Relaxed structures: NbV2C2

In NbV2C2, every V atom was replaced by Cr or Ta. Each began in the structure of NbV2C2, and the atoms and the lattice relaxed within its symmetry.

NbV2C2 (R-3m), relaxed in LDA (VASP):
{"group": "R-3m", "cell": {"a": 2.988, "c": 20.776}, "sites": [["C", "6c", 0, 0, 0.3996], ["Nb", "3a", 0, 0, 0], ["V", "6c", 0, 0, 0.2191]]}

NbV2C2 (R-3m), relaxed in vdW-DF3-opt1 (Quantum ESPRESSO):
{"group": "R-3m", "cell": {"a": 3.013, "c": 20.963}, "sites": [["C", "6c", 0, 0, 0.3996], ["Nb", "3a", 0, 0, 0], ["V", "6c", 0, 0, 0.2191]]}

NbCr2C2 (R-3m), relaxed in PBEsol (our DFT code):
{"group": "R-3m", "cell": {"a": 2.952, "c": 20.472}, "sites": [["C", "6c", 0, 0, 0.4023], ["Cr", "6c", 0, 0, 0.2185], ["Nb", "3a", 0, 0, 0]]}

NbCr2C2 (R-3m), relaxed in vdW-DF3-opt1 (Quantum ESPRESSO):
{"group": "R-3m", "cell": {"a": 2.963, "c": 20.493}, "sites": [["C", "6c", 0, 0, 0.4026], ["Cr", "6c", 0, 0, 0.2182], ["Nb", "3a", 0, 0, 0]]}

NbCr2C2 (R-3m), relaxed in HSE06 (our DFT code):
{"group": "R-3m", "cell": {"a": 2.946, "c": 20.382}, "sites": [["C", "6c", 0, 0, 0.4031], ["Cr", "6c", 0, 0, 0.2185], ["Nb", "3a", 0, 0, 0]]}

NbCr2C2 (R-3m), relaxed in LDA (SIESTA):
{"group": "R-3m", "cell": {"a": 2.937, "c": 20.326}, "sites": [["C", "6c", 0, 0, 0.4027], ["Cr", "6c", 0, 0, 0.2179], ["Nb", "3a", 0, 0, 0]]}

NbTa2C2 (R-3m), relaxed in LDA (VASP):
{"group": "R-3m", "cell": {"a": 3.115, "c": 22.173}, "sites": [["C", "6c", 0, 0, 0.3928], ["Nb", "3a", 0, 0, 0], ["Ta", "6c", 0, 0, 0.221]]}

NbTa2C2 (R-3m), relaxed in vdW-DF3-opt1 (Quantum ESPRESSO):
{"group": "R-3m", "cell": {"a": 3.136, "c": 22.321}, "sites": [["C", "6c", 0, 0, 0.393], ["Nb", "3a", 0, 0, 0], ["Ta", "6c", 0, 0, 0.2208]]}

NbTa2C2 (R-3m), held on the lattice of NbV2C2, relaxed in vdW-DF3-opt1 (Quantum ESPRESSO):
{"group": "R-3m", "cell": {"a": 3.013, "c": 20.963}, "sites": [["C", "6c", 0, 0, 0.393], ["Nb", "3a", 0, 0, 0], ["Ta", "6c", 0, 0, 0.219]]}

NbTa2C2 (R-3m), held on the lattice of NbV2C2, relaxed in LDA (SIESTA):
{"group": "R-3m", "cell": {"a": 2.99, "c": 20.815}, "sites": [["C", "6c", 0, 0, 0.3934], ["Nb", "3a", 0, 0, 0], ["Ta", "6c", 0, 0, 0.219]]}
